Relaxed structures: AgAl5S8

One point defect at a time was put into AgAl5S8: Al vacancy (6-fold site); Ag-on-S antisite (next to 1 Ag and 3 Al); S vacancy (next to 4 Al). The perfect cell has 28 atoms. Its lattice was held, and the atoms relaxed.

A neutral Al vacancy (6-fold site) in AgAl5S8 (F-43m), 28-atom cell, relaxed in PBE (VASP):
27
Lattice="3.5986 3.5986 -5.0892 -3.5986 -3.5986 -5.0892 -7.1972 7.1972 0" pbc="T T T"
S -5.161 3.555 -8.99
Al -3.588 1.845 -8.934
Ag -7.14 3.563 -7.618
S -3.568 1.633 -6.457
S -3.674 5.459 -6.487
Al -5.435 -0.002 -6.322
Al -1.728 0.018 -6.298
Al -5.398 7.206 -6.321
S -7.116 1.6 -6.225
S -0.005 1.644 -6.249
S -7.219 5.605 -6.231
Al -3.713 3.613 -5.16
S -5.513 -0.038 -3.925
S -1.645 0.004 -3.93
Al -0.028 1.724 -3.89
S -5.564 7.21 -3.925
Al -7.142 1.726 -3.83
S -8.901 3.581 -3.762
S -5.555 3.578 -3.827
S -1.712 3.586 -3.764
Al -7.173 5.431 -3.811
S 1.664 3.586 -3.735
Ag -3.59 0.145 -2.436
S -0.003 1.919 -1.377
S -7.251 5.306 -1.375
S -3.658 2.115 -1.092
Al -7.236 7.155 -0.057

A neutral Ag-on-S antisite (next to 1 Ag and 3 Al) in AgAl5S8 (F-43m), 28-atom cell, relaxed in PBE (VASP):
28
Lattice="3.5986 3.5986 -5.0892 -3.5986 -3.5986 -5.0892 -7.1972 7.1972 0" pbc="T T T"
S -1.972 3.572 -9.016
S -3.572 5.5 -6.452
S -3.597 1.667 -6.445
Al -5.425 7.272 -6.395
Al -1.674 0.035 -6.332
S 0.028 1.662 -6.284
S -7.125 5.627 -6.287
S 0.004 5.549 -6.22
Al -3.558 3.576 -5.102
S -1.591 0.011 -3.972
S -5.529 7.223 -4.03
Al -7.129 1.717 -3.858
Al 0.024 1.733 -3.93
Al 0.042 5.439 -3.876
Al -7.155 5.509 -3.925
S -8.832 3.616 -3.775
S 1.708 3.599 -3.752
S -5.492 3.597 -3.749
S -1.673 3.591 -3.724
Ag -1.952 7.195 -3.708
Ag -3.56 0.037 -2.598
Ag -4.164 7.165 -2.122
S 0.046 1.923 -1.392
S -7.154 5.295 -1.401
Al -5.294 3.552 -1.262
Al -1.829 3.533 -1.205
S -3.574 5.146 -1.111
Al -7.162 7.216 -0.038

A neutral S vacancy (next to 4 Al) in AgAl5S8 (F-43m), 28-atom cell, relaxed in PBE (VASP):
27
Lattice="3.5986 3.5986 -5.0892 -3.5986 -3.5986 -5.0892 -7.1972 7.1972 0" pbc="T T T"
Al -3.481 2.036 -8.928
Ag -7.135 3.574 -7.608
S -3.684 1.574 -6.581
S -3.657 5.564 -6.498
Al -5.512 7.151 -6.352
Al -1.787 0.017 -6.341
S -7.274 5.58 -6.287
S -0.038 1.614 -6.223
Al -5.473 0.044 -6.111
Al -3.252 3.692 -4.778
S -1.628 0.024 -3.975
S -5.497 7.078 -3.971
S -1.622 7.187 -3.972
Al 0.16 1.529 -3.895
Al -7.226 1.768 -3.859
Al -7.224 5.438 -3.93
S -5.487 0.088 -3.818
S -8.987 3.62 -3.795
S 1.588 3.579 -3.791
S -5.607 3.615 -3.741
Ag -3.454 0.018 -2.43
S -0.077 1.913 -1.435
S -7.26 5.291 -1.392
Al -5.389 3.588 -1.274
S -3.614 5.194 -1.154
S -3.584 2.012 -1.112
Al -0.082 -0.019 -0.072
